Relaxed structures: Sn2S2SeTe

Biaxial strain was applied to Sn2S2SeTe in the (0001) plane. Positive strain is tensile. Indices refer to the conventional cell of the ordered crystal (P3m1). The atoms and the rest of the lattice relaxed, so that the only stress is the imposed one.

Sn2S2SeTe (P3m1), relaxed in PBE+D3(BJ) (Quantum ESPRESSO):
{"group": "P3m1", "cell": {"a": 3.79, "c": 12.155}, "sites": [["S", "1b", "1/3", "2/3", 0.9857], ["S", "1c", "2/3", "1/3", 0.7476], ["Se", "1b", "1/3", "2/3", 0.525], ["Sn", "1a", 0, 0, 0.866], ["Sn", "1c", "2/3", "1/3", 0.3928], ["Te", "1a", 0, 0, 0.2328]]}

Sn2S2SeTe (P3m1), -2% biaxial strain in the (0001) plane, relaxed in PBE+D3(BJ) (Quantum ESPRESSO):
{"group": "P3m1", "cell": {"a": 3.715, "c": 12.36}, "sites": [["S", "1b", "1/3", "2/3", 0.9857], ["S", "1c", "2/3", "1/3", 0.7473], ["Se", "1b", "1/3", "2/3", 0.5253], ["Sn", "1a", 0, 0, 0.8659], ["Sn", "1c", "2/3", "1/3", 0.3936], ["Te", "1a", 0, 0, 0.2322]]}

Sn2S2SeTe (P3m1), -1% biaxial strain in the (0001) plane, relaxed in PBE+D3(BJ) (Quantum ESPRESSO):
{"group": "P3m1", "cell": {"a": 3.753, "c": 12.26}, "sites": [["S", "1b", "1/3", "2/3", 0.986], ["S", "1c", "2/3", "1/3", 0.7478], ["Se", "1b", "1/3", "2/3", 0.5248], ["Sn", "1a", 0, 0, 0.8663], ["Sn", "1c", "2/3", "1/3", 0.3928], ["Te", "1a", 0, 0, 0.2323]]}

Sn2S2SeTe (P3m1), +1% biaxial strain in the (0001) plane, relaxed in PBE+D3(BJ) (Quantum ESPRESSO):
{"group": "P3m1", "cell": {"a": 3.828, "c": 12.041}, "sites": [["S", "1b", "1/3", "2/3", 0.9857], ["S", "1c", "2/3", "1/3", 0.7475], ["Se", "1b", "1/3", "2/3", 0.5252], ["Sn", "1a", 0, 0, 0.8659], ["Sn", "1c", "2/3", "1/3", 0.3926], ["Te", "1a", 0, 0, 0.2331]]}

Sn2S2SeTe (P3m1), +2% biaxial strain in the (0001) plane, relaxed in PBE+D3(BJ) (Quantum ESPRESSO):
{"group": "P3m1", "cell": {"a": 3.866, "c": 11.921}, "sites": [["S", "1b", "1/3", "2/3", 0.9858], ["S", "1c", "2/3", "1/3", 0.7474], ["Se", "1b", "1/3", "2/3", 0.5254], ["Sn", "1a", 0, 0, 0.8658], ["Sn", "1c", "2/3", "1/3", 0.3923], ["Te", "1a", 0, 0, 0.2331]]}

Sn2S2SeTe (P3m1), +2% biaxial strain in the (0001) plane, other dimensions held, relaxed in PBE+D3(BJ) (Quantum ESPRESSO):
{"group": "P3m1", "cell": {"a": 3.866, "c": 12.157}, "sites": [["S", "1b", "1/3", "2/3", 0.9835], ["S", "1c", "2/3", "1/3", 0.7494], ["Se", "1b", "1/3", "2/3", 0.5231], ["Sn", "1a", 0, 0, 0.8658], ["Sn", "1c", "2/3", "1/3", 0.3924], ["Te", "1a", 0, 0, 0.2357]]}
